Relaxed structures: GaP

The outermost plane of P on both faces of a (11-20) film of GaP was replaced by N, As or Sb. The film has 16 atoms in its cell. They relaxed, at the in-plane lattice that an earlier step gave it.

A (11-20) film of GaP, about 8 Å thick, relaxed in PBE (VASP):
16
Lattice="6.3939 0 0 0 6.7204 0 0 0 18.8201" pbc="T T F"
P 4.028 1.212 6.315
P 0.831 5.509 6.315
Ga 6.219 0.783 6.943
Ga 3.022 5.937 6.943
Ga 3.281 2.208 8.344
Ga 0.084 4.512 8.344
P 0.872 2.247 8.456
P 4.069 4.473 8.456
P 4.069 1.113 10.364
P 0.872 5.608 10.364
Ga 0.084 1.152 10.476
Ga 3.281 5.568 10.476
Ga 3.022 2.577 11.877
Ga 6.219 4.143 11.877
P 0.831 2.149 12.505
P 4.028 4.572 12.505

A (11-20) film of GaP, about 8 Å thick, with N for the outermost P, relaxed in PBE (VASP):
16
Lattice="6.3939 0 0 0 6.7204 0 0 0 19.1874" pbc="T T F"
N 4.11 0.793 7.253
N 0.914 5.928 7.253
Ga 6.017 0.63 7.368
Ga 2.82 6.09 7.368
Ga 3.388 2.091 8.521
P 0.884 2.301 8.491
P 4.081 4.42 8.491
Ga 0.191 4.629 8.521
P 4.081 1.06 10.697
Ga 0.191 1.269 10.666
Ga 3.388 5.451 10.666
P 0.884 5.661 10.697
Ga 2.82 2.73 11.819
Ga 6.017 3.99 11.819
N 0.914 2.567 11.934
N 4.11 4.153 11.934

A (11-20) film of GaP, about 8 Å thick, with As for the outermost P, relaxed in PBE (VASP):
16
Lattice="6.3939 0 0 0 6.7204 0 0 0 19.1874" pbc="T T F"
As 4 1.298 6.339
As 0.803 5.422 6.339
Ga 6.26 0.82 7.071
Ga 3.063 5.9 7.071
Ga 3.269 2.233 8.528
Ga 0.072 4.487 8.528
P 0.87 2.232 8.665
P 4.067 4.488 8.665
P 4.067 1.128 10.522
P 0.87 5.593 10.522
Ga 0.072 1.127 10.66
Ga 3.269 5.593 10.66
Ga 3.063 2.54 12.116
Ga 6.26 4.18 12.116
As 0.803 2.062 12.848
As 4 4.658 12.848

A (11-20) film of GaP, about 8 Å thick, with Sb for the outermost P, relaxed in PBE (VASP):
16
Lattice="6.3939 0 0 0 6.7204 0 0 0 19.1874" pbc="T T F"
Sb 3.956 1.449 6.073
Sb 0.759 5.271 6.073
Ga 6.351 0.9 6.963
Ga 3.155 5.82 6.963
Ga 3.235 2.289 8.519
Ga 0.038 4.432 8.519
P 0.856 2.199 8.712
P 4.053 4.522 8.712
P 4.053 1.162 10.475
P 0.856 5.559 10.475
Ga 0.038 1.071 10.668
Ga 3.235 5.649 10.668
Ga 3.155 2.46 12.225
Ga 6.351 4.26 12.225
Sb 0.759 1.911 13.115
Sb 3.956 4.809 13.115
